Monoclinic CsKH2S2 from first principles

CsKH2S2 was modelled from KHS (R3m) by replacing 50% of the K by Cs in an ordered pattern.

How was it computed?
We optimised the atoms and lattice with plane-wave r2SCAN in our DFT code, keeping the symmetry. We then ran G0W0@HSE06 (VASP) on the result. For comparison we relaxed it with PBEsol (our DFT code).

Computing times, on virtual CPUs of a shared Intel Xeon server
Method | k-points | One run
r2SCAN (our DFT code) | 6×5×4 | 3 min on 1 CPU
PBEsol (our DFT code) | 6×5×4 | 88 s on 1 CPU
r2SCAN+SOC (our DFT code) | 6×5×4 | 2 min on 2 CPUs
HSE06 (Quantum ESPRESSO) | 3×3×2 | not given
HISS (our DFT code) | 3×3×2 | 2.6 min on 1 CPU
G0W0@HSE06 (VASP) | 3×3×2 | not given
evGW@r2SCAN (VASP) | 3×3×2 | not given
G0W0+BSE (VASP) | 6×5×4 | not given
One run is the wall time to compute the 6-atom cell from scratch, at fixed geometry with those k-points, plus any analysis of its bands, orbitals and charges, which differs between methods. The time of a method with +BSE in its name includes its semilocal bands and screening, but not the run whose gap it borrows.

The G0W0@HSE06 gap is rough, as its basis and k-mesh aren't fully converged. The formation energy's elemental references include the S8 molecule.

What does the calculation predict?
Property | r2SCAN | G0W0@HSE06 | PBEsol
Band gap (eV) | 3.53 | 5.78 | 2.92
Formation energy (eV/atom) | −0.901 | n/a | −0.782
Volume per atom (Å³) | 27.73 | n/a | 26.50
Mean static permittivity | 8.4 | n/a | 9.5
Harmonic-mean electron mass (m_e) | 0.408 | n/a | 0.380

In r2SCAN the gap is direct; the valence edge is mainly S p. evGW@r2SCAN tends to overestimate gaps. The self-consistent evGW@r2SCAN in the program VASP gives a band gap of 6.39 eV. Local-orbital LDA in the program SIESTA has no result, as its relaxation didn't settle in 14 steps. Excitons were added by the Bethe-Salpeter equation (G0W0+BSE, in VASP), on PBEsol bands moved rigidly to the gap of G0W0@HSE06. In tests, such excitons' binding energies lay up to 35% above those of published calculations. The ions are held still. In a polar crystal their screening weakens the real binding, at times severalfold if it is well under 1 eV. The equation's k-mesh and limited bands can put its refractive index 5% off, or 10% near the absorption edge. Too narrow a borrowed gap puts the excitons too low by as much, and an index too high. In G0W0+BSE, the lowest direct exciton's binding energy is 0.79 eV, the lowest bright exciton's energy is 4.99 eV and the mean refractive index at 589 nm is 1.74. The binding energy counts from the smallest direct gap, and that exciton is bright.

What is known of its stability?
At 0 K, r2SCAN finds no imaginary vibration at the zone centre, though PBEsol finds almost no stiffness against one strain.

Where are the atoms?
The crystal is monoclinic (Pm). Its primitive cell in extended XYZ format, in Å:
6
Lattice="0 0.9573 4.4516 -5.332 0 0 0 -7.0085 0.0089" pbc="T T T"
H 0 -4.187 1.188
H -2.666 -0.139 3.392
S 0 -3.472 0.049
S -2.666 0.411 2.166
Cs 0 -6.038 4.393
K -2.666 -3.008 2.245